Relaxed structures: LaYNb2O8

In LaYNb2O8, one Nb atom in 4 (site 2 of 2) was replaced by Mo, Sn or Hf. All runs used one cell of 24 atoms, in which the atoms and the lattice relaxed.

Mo substituting for Nb (site 2 of 2) in LaYNb2O8 (C2), 1 in 4, spin-polarized, relaxed in PBEsol (VASP):
24
Lattice="-0.2363 -5.5734 -3.872 -0.2363 5.5734 -3.872 7.1051 0 -0.0092" pbc="T T T"
O 6.392 2.293 -6.118
O -0.21 -0.314 -6.024
Nb 4.974 1.147 -5.815
Y 1.422 1.478 -5.81
O 3.054 -0.314 -5.597
O 3.556 2.293 -5.512
O 4.669 -2.347 -4.293
O 1.111 3.252 -4.299
O 1.592 -5.167 -4.063
O 5.159 0.368 -4.062
La -0.225 -1.467 -3.89
Nb 3.33 -1.128 -3.871
La 3.305 4.106 -3.859
Nb 6.855 4.446 -3.887
O 5.025 -5.206 -3.696
O 1.488 0.406 -3.686
O 1.969 -2.321 -3.45
O 5.516 3.226 -3.465
O 3.06 2.26 -2.255
O 3.577 -0.325 -2.139
Mo 1.658 1.094 -1.938
Y 5.211 1.433 -1.943
O 6.845 -0.325 -1.747
O 0.256 2.26 -1.621

Sn substituting for Nb (site 2 of 2) in LaYNb2O8 (C2), 1 in 4, spin-polarized, relaxed in PBEsol (VASP):
24
Lattice="-0.2206 -5.5664 -3.8809 -0.2206 5.5664 -3.8809 7.1758 0 -0.0424" pbc="T T T"
O 6.488 2.281 -6.15
O -0.23 -0.324 -6.01
Nb 5.051 1.148 -5.853
Y 1.463 1.425 -5.832
O 3.156 -0.324 -5.654
O 3.614 2.281 -5.557
O 4.737 -2.333 -4.292
O 1.149 3.207 -4.272
O 5.227 0.378 -4.095
O 1.607 -5.229 -3.988
La 6.953 -1.456 -3.917
Nb 3.349 -1.141 -3.924
La 3.37 4.11 -3.908
Nb -0.202 4.425 -3.859
O 1.54 0.337 -3.795
O 5.095 -5.188 -3.731
O 1.998 -2.359 -3.511
O 5.585 3.233 -3.534
O 3.606 -0.322 -2.198
O 3.211 2.367 -2.237
Sn 1.684 1.113 -1.951
Y 5.271 1.458 -1.972
O 6.937 -0.322 -1.747
O 0.156 2.367 -1.665

Hf substituting for Nb (site 2 of 2) in LaYNb2O8 (C2), 1 in 4, spin-polarized, relaxed in PBEsol (VASP):
24
Lattice="-0.2365 -5.557 -3.8985 -0.2365 5.557 -3.8985 7.123 0 -0.0101" pbc="T T T"
O 6.406 2.277 -6.147
O -0.301 -0.315 -6.023
Nb 4.988 1.116 -5.855
Y 1.426 1.41 -5.85
O 3.153 -0.315 -5.678
O 3.57 2.277 -5.564
O -0.065 -3.213 -5.534
O 4.653 -2.318 -4.295
O 1.119 3.19 -4.288
O 5.14 0.383 -4.061
O 1.576 -5.249 -3.982
La 6.872 -1.462 -3.907
Nb 3.288 -1.101 -3.913
La 3.339 4.095 -3.905
Nb -0.199 4.456 -3.889
O 5.071 -5.174 -3.751
O 1.513 0.308 -3.82
O 1.969 -2.367 -3.514
O 5.558 3.239 -3.518
O 3.154 2.344 -2.268
O 3.513 -0.304 -2.165
Hf 1.663 1.089 -1.952
Y 5.224 1.494 -1.957
O 6.935 -0.304 -1.748
